Relaxed structures: Fe7Pt8Ni

Hydrostatic pressure was applied to Fe7Pt8Ni. The atoms and the lattice relaxed at each pressure.

Fe7Pt8Ni (Cmmm), at 4 GPa, spin-polarized, relaxed in PBEsol (VASP):
{"group": "Cmmm", "cell": {"a": 10.689, "b": 14.706, "c": 2.669}, "sites": [["Fe", "2a", 0, 0, 0], ["Fe", "4e", 0.25, 0.25, 0], ["Fe", "4g", 0.2493, 0, 0], ["Fe", "4i", 0, 0.2497, 0], ["Ni", "2b", 0, 0.5, 0], ["Pt", "8q", 0.1244, 0.3754, 0.5], ["Pt", "8q", 0.1248, 0.1249, 0.5]]}

Fe7Pt8Ni (Cmmm), at 8 GPa, spin-polarized, relaxed in PBEsol (VASP):
{"group": "Cmmm", "cell": {"a": 10.637, "b": 14.623, "c": 2.657}, "sites": [["Fe", "2a", 0, 0, 0], ["Fe", "4e", 0.25, 0.25, 0], ["Fe", "4g", 0.2493, 0, 0], ["Fe", "4i", 0, 0.2497, 0], ["Ni", "2b", 0, 0.5, 0], ["Pt", "8q", 0.1245, 0.3754, 0.5], ["Pt", "8q", 0.1248, 0.1249, 0.5]]}

Fe7Pt8Ni (Cmmm), at 16 GPa, spin-polarized, relaxed in PBEsol (VASP):
{"group": "Cmmm", "cell": {"a": 10.541, "b": 14.478, "c": 2.635}, "sites": [["Fe", "2a", 0, 0, 0], ["Fe", "4e", 0.25, 0.25, 0], ["Fe", "4g", 0.2493, 0, 0], ["Fe", "4i", 0, 0.2498, 0], ["Ni", "2b", 0, 0.5, 0], ["Pt", "8q", 0.1245, 0.3754, 0.5], ["Pt", "8q", 0.1248, 0.1249, 0.5]]}
